W3Ru3AgAl (Pmm2)

This crystal was modelled from Mo3Ru3AgAl (Pmm2; itself made from Mo3Al by substitution) by replacing Mo by W.

Method
r2SCAN: meta-GGA DFT (our DFT code), gave the structure
HSE06: hybrid DFT (our DFT code), relaxed for itself
PET-MAD-S 1.6: machine-learned potential, relaxed for itself

Computing times, on virtual CPUs of a shared AMD EPYC server
Method | k-points | One run
r2SCAN (our DFT code) | 8×8×8 | 2.7 min on 1 CPU
TM (VASP) | 8×8×8 | not given
r2SCAN+SOC (our DFT code) | 8×8×8 | 3 min on 4 CPUs
HSE06 (our DFT code) | 7×7×7 | 1.8 min on 6 CPUs
PET-MAD-S 1.6 | n/a | under 1 s on 1 CPU
PBEsol+DMFT (w2dynamics) | 8×8×8 | not given
One run is the wall time to compute the 8-atom cell from scratch, at fixed geometry with those k-points, plus any analysis of its bands, orbitals and charges, which differs between methods. DMFT's k-points and times are for primitive cells, which can have fewer atoms, and one run covers its bands and all the iterations of its loop.

A machine-learned potential finds that this structure, once disturbed, distorts and gains at least 32 meV per atom. r2SCAN: This metal's shear constants change too much with the k-mesh or smearing to give. HSE06 tends to make a metal's bands too wide and its moments too large, so a GGA is often nearer to measurement. The density of states is a broadened average over interpolated bands, and can be 20% or more from the value at the Fermi level itself.

Structure
The crystal is orthorhombic (Pmm2). Its primitive cell in fractional coordinates:
a, b, c = 4.949, 4.965, 4.892 Å; α, β, γ = 90°, 90°, 90°
Al 0.5 0.5 0.5353
W 0.2524 0 0.485
W 0.7476 0 0.485
W 0 0.5 0.2298
Ru 0.5 0.2542 0.0337
Ru 0.5 0.7458 0.0337
Ru 0 0.5 0.7187
Ag 0 0 0.9788

Properties
Method | Formation energy (eV/atom) | Volume per atom (Å³) | Density of states at E_F (states/eV per atom)
r2SCAN | 0.277 | 15.02 | 0.89
HSE06 | 0.296 | 14.88 | 0.61
PET-MAD-S 1.6 | 0.299 | 14.99 | n/a

It has no band gap in r2SCAN, and the states at the Fermi level are mainly Ru d and W d. It has none in HSE06 either. Dynamical mean-field theory (PBEsol+DMFT in w2dynamics; U = 4.7 eV and J = 0.62 eV on Ru d) describes the paramagnet at 600 K. Such results depend on U and J. The paramagnet is a Fermi liquid. It has a mass enhancement of 1.1 and no large unscreened d moment.

Stability
At 0 K, PBEsol in our DFT code finds it unstable against strain. In r2SCAN it is unstable against its elements.